Relaxed structures: CuAlO2

In CuAlO2, every Al atom was replaced by Sc or Rh. Each began in the structure of CuAlO2, and the atoms and the lattice relaxed within its symmetry.

CuAlO2 (R-3m), relaxed in PBEsol (Quantum ESPRESSO):
{"group": "R-3m", "cell": {"a": 2.85, "c": 16.93}, "sites": [["Al", "3b", 0, 0, 0.5], ["Cu", "3a", 0, 0, 0], ["O", "6c", 0, 0, 0.1096]]}

CuRhO2 (R-3m), held on the lattice of CuAlO2, relaxed in PBEsol (Quantum ESPRESSO):
{"group": "R-3m", "cell": {"a": 2.85, "c": 16.93}, "sites": [["Cu", "3a", 0, 0, 0], ["O", "6c", 0, 0, 0.1036], ["Rh", "3b", 0, 0, 0.5]]}
